Relaxed structures: V6PdAl

One point defect at a time was put into V6PdAl: V vacancy; Pd vacancy. The perfect cell has 32 atoms. Its lattice was held, and the atoms relaxed.

V6PdAl (Pm-3), relaxed in r2SCAN:
{"group": "Pm-3", "cell": {"a": 4.776}, "sites": [["Al", "1b", 0.5, 0.5, 0.5], ["Pd", "1a", 0, 0, 0], ["V", "6g", 0, 0.2499, 0.5]]}

V6PdAl (Pm-3), relaxed in PBEsol:
{"group": "Pm-3", "cell": {"a": 4.746}, "sites": [["Al", "1b", 0.5, 0.5, 0.5], ["Pd", "1a", 0, 0, 0], ["V", "6g", 0, 0.2501, 0.5]]}

V6PdAl (Pm-3), relaxed in r2SCAN+D3(BJ):
{"group": "Pm-3", "cell": {"a": 4.747}, "sites": [["Al", "1b", 0.5, 0.5, 0.5], ["Pd", "1a", 0, 0, 0], ["V", "6g", 0, 0.25, 0.5]]}

A neutral V vacancy in V6PdAl (Pm-3), 32-atom cell, relaxed in r2SCAN:
{"group": "Imm2", "cell": {"a": 9.553, "b": 9.553, "c": 9.553}, "sites": [["Al", "4d", 0, 0.2507, 0.0034], ["Al", "4d", 0, 0.2531, 0.4981], ["Pd", "4c", 0.2498, 0, 0.2497], ["Pd", "4c", 0.25, 0.5, 0.2449], ["V", "2a", 0, 0, 0.1255], ["V", "2a", 0, 0, 0.3741], ["V", "2a", 0, 0, 0.6226], ["V", "2a", 0, 0, 0.8765], ["V", "2b", 0, 0.5, 0.3637], ["V", "2b", 0, 0.5, 0.6249], ["V", "2b", 0, 0.5, 0.8821], ["V", "8e", 0.121, 0.254, 0.7515], ["V", "8e", 0.1283, 0.2493, 0.2525], ["V", "8e", 0.2457, 0.1264, 0.5012], ["V", "8e", 0.2487, 0.3755, 0.4981]]}

A neutral V vacancy in V6PdAl (Pm-3), 32-atom cell, relaxed in PBEsol:
{"group": "Imm2", "cell": {"a": 9.492, "b": 9.492, "c": 9.492}, "sites": [["Al", "4d", 0, 0.2471, 0.4989], ["Al", "4d", 0, 0.2478, 0.0037], ["Pd", "4c", 0.2494, 0.5, 0.2497], ["Pd", "4c", 0.2499, 0, 0.245], ["V", "2a", 0, 0, 0.3631], ["V", "2a", 0, 0, 0.6248], ["V", "2a", 0, 0, 0.8788], ["V", "2b", 0, 0.5, 0.1249], ["V", "2b", 0, 0.5, 0.3745], ["V", "2b", 0, 0.5, 0.6235], ["V", "2b", 0, 0.5, 0.8759], ["V", "8e", 0.1216, 0.2461, 0.7517], ["V", "8e", 0.1277, 0.2506, 0.2528], ["V", "8e", 0.2457, 0.374, 0.5009], ["V", "8e", 0.249, 0.125, 0.4983]]}

A neutral V vacancy in V6PdAl (Pm-3), 32-atom cell, relaxed in r2SCAN+D3(BJ):
{"group": "Imm2", "cell": {"a": 9.494, "b": 9.494, "c": 9.494}, "sites": [["Al", "4d", 0, 0.2465, 0.4978], ["Al", "4d", 0, 0.2499, 0.0037], ["Pd", "4c", 0.2497, 0, 0.2443], ["Pd", "4c", 0.2498, 0, 0.7503], ["V", "2a", 0, 0, 0.3616], ["V", "2a", 0, 0, 0.6251], ["V", "2a", 0, 0, 0.8865], ["V", "2b", 0, 0.5, 0.1263], ["V", "2b", 0, 0.5, 0.3741], ["V", "2b", 0, 0.5, 0.6221], ["V", "2b", 0, 0.5, 0.8759], ["V", "8e", 0.1207, 0.2458, 0.7514], ["V", "8e", 0.1282, 0.2504, 0.252], ["V", "8e", 0.2462, 0.3731, 0.5013], ["V", "8e", 0.2487, 0.124, 0.4981]]}

A neutral Pd vacancy in V6PdAl (Pm-3), 32-atom cell, relaxed in r2SCAN:
{"group": "Im-3", "cell": {"a": 9.553}, "sites": [["Al", "8c", 0.25, 0.25, 0.25], ["Pd", "6b", 0, 0, 0.5], ["V", "24g", 0, 0.1264, 0.2424], ["V", "24g", 0, 0.3755, 0.2533]]}

A neutral Pd vacancy in V6PdAl (Pm-3), 32-atom cell, relaxed in PBEsol:
{"group": "Im-3", "cell": {"a": 9.492}, "sites": [["Al", "8c", 0.25, 0.25, 0.25], ["Pd", "6b", 0, 0, 0.5], ["V", "24g", 0, 0.1254, 0.2431], ["V", "24g", 0, 0.375, 0.2532]]}

A neutral Pd vacancy in V6PdAl (Pm-3), 32-atom cell, relaxed in r2SCAN+D3(BJ):
{"group": "Im-3", "cell": {"a": 9.494}, "sites": [["Al", "8c", 0.25, 0.25, 0.25], ["Pd", "6b", 0, 0, 0.5], ["V", "24g", 0, 0.1262, 0.2418], ["V", "24g", 0, 0.3754, 0.2533]]}
